Relaxed structures: Na3VO4

In Na3VO4, every Na atom was replaced by Li or Rb. Each began in the structure of Na3VO4, and the atoms and the lattice relaxed within its symmetry.

Na3VO4 (P-43m), relaxed in PBEsol (VASP):
{"group": "P-43m", "cell": {"a": 4.907}, "sites": [["Na", "3c", 0, 0.5, 0.5], ["O", "4e", 0.2028, 0.2028, 0.2028], ["V", "1a", 0, 0, 0]]}

Na3VO4 (P-43m), relaxed in LDA+U (Quantum ESPRESSO):
{"group": "P-43m", "cell": {"a": 4.828}, "sites": [["Na", "3c", 0, 0.5, 0.5], ["O", "4e", 0.2047, 0.2047, 0.2047], ["V", "1a", 0, 0, 0]]}

Na3VO4 (P-43m), relaxed in mBEEF (VASP):
{"group": "P-43m", "cell": {"a": 4.9}, "sites": [["Na", "3c", 0, 0.5, 0.5], ["O", "4e", 0.2028, 0.2028, 0.2028], ["V", "1a", 0, 0, 0]]}

Na3VO4 (P-43m), relaxed in LAK (VASP):
{"group": "P-43m", "cell": {"a": 4.884}, "sites": [["Na", "3c", 0, 0.5, 0.5], ["O", "4e", 0.2056, 0.2056, 0.2056], ["V", "1a", 0, 0, 0]]}

Na3VO4 (P-43m), relaxed in vdW-DF (SIESTA):
{"group": "P-43m", "cell": {"a": 5.006}, "sites": [["Na", "3c", 0, 0.5, 0.5], ["O", "4e", 0.2021, 0.2021, 0.2021], ["V", "1a", 0, 0, 0]]}

Li3VO4 (P-43m), relaxed in r2SCAN (VASP):
{"group": "P-43m", "cell": {"a": 4.373}, "sites": [["Li", "3c", 0, 0.5, 0.5], ["O", "4e", 0.2272, 0.2272, 0.2272], ["V", "1a", 0, 0, 0]]}

Li3VO4 (P-43m), relaxed in PBEsol (VASP):
{"group": "P-43m", "cell": {"a": 4.377}, "sites": [["Li", "3c", 0, 0.5, 0.5], ["O", "4e", 0.2268, 0.2268, 0.2268], ["V", "1a", 0, 0, 0]]}

Li3VO4 (P-43m), relaxed in LDA+U (Quantum ESPRESSO):
{"group": "P-43m", "cell": {"a": 4.302}, "sites": [["Li", "3c", 0, 0.5, 0.5], ["O", "4e", 0.2293, 0.2293, 0.2293], ["V", "1a", 0, 0, 0]]}

Li3VO4 (P-43m), relaxed in mBEEF (VASP):
{"group": "P-43m", "cell": {"a": 4.365}, "sites": [["Li", "3c", 0, 0.5, 0.5], ["O", "4e", 0.2271, 0.2271, 0.2271], ["V", "1a", 0, 0, 0]]}

Li3VO4 (P-43m), relaxed in LAK (VASP):
{"group": "P-43m", "cell": {"a": 4.401}, "sites": [["Li", "3c", 0, 0.5, 0.5], ["O", "4e", 0.2279, 0.2279, 0.2279], ["V", "1a", 0, 0, 0]]}

Li3VO4 (P-43m), relaxed in vdW-DF (SIESTA):
{"group": "P-43m", "cell": {"a": 4.497}, "sites": [["Li", "3c", 0, 0.5, 0.5], ["O", "4e", 0.2246, 0.2246, 0.2246], ["V", "1a", 0, 0, 0]]}

Rb3VO4 (P-43m), relaxed in PBEsol (VASP):
{"group": "P-43m", "cell": {"a": 5.621}, "sites": [["O", "4e", 0.1775, 0.1775, 0.1775], ["Rb", "3c", 0, 0.5, 0.5], ["V", "1a", 0, 0, 0]]}

Rb3VO4 (P-43m), relaxed in LDA+U (Quantum ESPRESSO):
{"group": "P-43m", "cell": {"a": 5.513}, "sites": [["O", "4e", 0.1796, 0.1796, 0.1796], ["Rb", "3c", 0, 0.5, 0.5], ["V", "1a", 0, 0, 0]]}

Rb3VO4 (P-43m), relaxed in mBEEF (VASP):
{"group": "P-43m", "cell": {"a": 5.679}, "sites": [["O", "4e", 0.1753, 0.1753, 0.1753], ["Rb", "3c", 0, 0.5, 0.5], ["V", "1a", 0, 0, 0]]}

Rb3VO4 (P-43m), relaxed in LAK (VASP):
{"group": "P-43m", "cell": {"a": 5.671}, "sites": [["O", "4e", 0.1776, 0.1776, 0.1776], ["Rb", "3c", 0, 0.5, 0.5], ["V", "1a", 0, 0, 0]]}

Rb3VO4 (P-43m), relaxed in vdW-DF (SIESTA):
{"group": "P-43m", "cell": {"a": 5.735}, "sites": [["O", "4e", 0.1766, 0.1766, 0.1766], ["Rb", "3c", 0, 0.5, 0.5], ["V", "1a", 0, 0, 0]]}
